InVC2 (R3m)

This crystal was modelled from AlVC2 (R3m; itself made from SiC by substitution) by replacing Al by In.

Method
Structure relaxed by PBEsol in the program GPAW. Also run on that structure: LAK (VASP). Relaxed separately: the machine-learned potential PET-MAD-S 1.6.

Computing times, on virtual CPUs of a shared server
Method | k-points | One run
PBEsol (GPAW) | 11×11×11 | 2 min on 2 CPUs
LAK (VASP) | 11×11×11 | not given
PET-MAD-S 1.6 | n/a | under 1 s on 1 CPU
One run is the wall time to compute the 4-atom cell from scratch, at fixed geometry with those k-points, plus any analysis of its bands, orbitals and charges, which differs between methods.

The formation energy's elemental references include diamond-cubic C. In PBEsol, the conduction edge lies off the points of symmetry and was only roughly located, which at times puts the electron mass 10% or more off. In PBEsol, the valence edge lies off the points of symmetry and was only roughly located, which at times puts the hole mass 10% or more off.

Structure
data_InVC2
_symmetry_space_group_name_H-M 'R3m'
_symmetry_Int_Tables_number 160
_cell_length_a 3.404
_cell_length_b 3.404
_cell_length_c 16.295
_cell_angle_alpha 90
_cell_angle_beta 90
_cell_angle_gamma 120
loop_
_atom_site_label
_atom_site_fract_x
_atom_site_fract_y
_atom_site_fract_z
C1 0 0 0.9852
C2 0 0 0.5141
In1 0 0 0.3754
V1 0 0 0.8753

V has 4 C at 1.79 to 2.02 Å; In has 4 C at 2.17 to 2.26 Å.

Properties
Property | Method and value
Band gap (eV) | PBEsol gives 0.61, LAK gives 0.78
Formation energy (eV/atom) | PBEsol gives 0.681, PET-MAD-S 1.6 gives 0.536
Volume per atom (Å³) | PBEsol gives 13.63, PET-MAD-S 1.6 gives 13.91
Bulk modulus (GPa) | PET-MAD-S 1.6 gives 145
Harmonic-mean electron mass (m_e) | PBEsol gives 0.724
Harmonic-mean hole mass (m_e) | PBEsol gives 0.74

In PBEsol the gap is indirect; the conduction edge is mainly V d. In VASP, PBEsol gives a harmonic-mean hole mass of 0.80 m_e.

Stability
At 0 K, PET-MAD-S 1.6 finds no imaginary vibration in a supercell of 16 atoms. In PBEsol it is unstable against its elements.